Computed properties of KH2OCl3 (Pc)

KH2OCl3 was derived from KH2OBr3 (Pc; itself made from KH2OI3 by substitution) by replacing Br by Cl.

PBEsol: plane-wave DFT (VASP), gave the structure
HSE06@PBE: hybrid DFT (GPAW), at the PBEsol geometry
MACE-MPA-0: machine-learned potential, relaxed for itself
MS2: meta-GGA DFT (VASP), at the PBEsol geometry

Computing times, on virtual CPUs of a shared server
Method | k-points | One run
PBEsol (VASP) | 7×3×3 | not given
MS2 (VASP) | 7×3×3 | not given
HSE06@PBE (GPAW) | 4×2×2 | 3.7 min on 4 CPUs
MACE-MPA-0 | n/a | under 1 s on 1 CPU
One run is the wall time to compute the 14-atom cell from scratch, at fixed geometry with those k-points, plus any analysis of its bands, orbitals and charges, which differs between methods.

The crystal is monoclinic (Pc). Its primitive cell in extended XYZ format, in Å:
14
Lattice="4.2452 0 0.1974 0 8.8064 0 -3.5323 0 7.6138" pbc="T T T"
H -0.2 6.842 7.011
H 1.566 1.964 3.204
H -0.22 5.349 6.531
H 1.546 3.457 2.724
O 0.069 6.256 6.267
O 1.835 2.551 2.461
K -2.039 6.885 4.607
K -0.273 1.922 0.8
Cl -1.55 3.593 6.741
Cl 0.217 5.213 2.934
Cl -0.72 1.98 5.357
Cl 1.046 6.826 1.55
Cl 0.084 0.37 3.945
Cl 1.851 8.437 0.139

K has 6 Cl at 3.19 to 3.53 and 2 O at 2.67 to 2.76 Å.

At 0 K, MACE-MPA-0 finds almost no stiffness against one strain.

Property | PBEsol | HSE06@PBE | MACE-MPA-0 | MS2
Band gap (eV) | 2.90 | 4.28 | n/a | 3.47
Formation energy (eV/atom) | −1.073 | n/a | −1.162 | n/a
Volume per atom (Å³) | 20.77 | n/a | 24.05 | n/a

In PBEsol the gap is nearly direct; the valence edge is mainly Cl p; the conduction edge is mainly Cl p. Local-orbital PBEsol in the program CP2K has no result, as its relaxation didn't settle in 14 steps.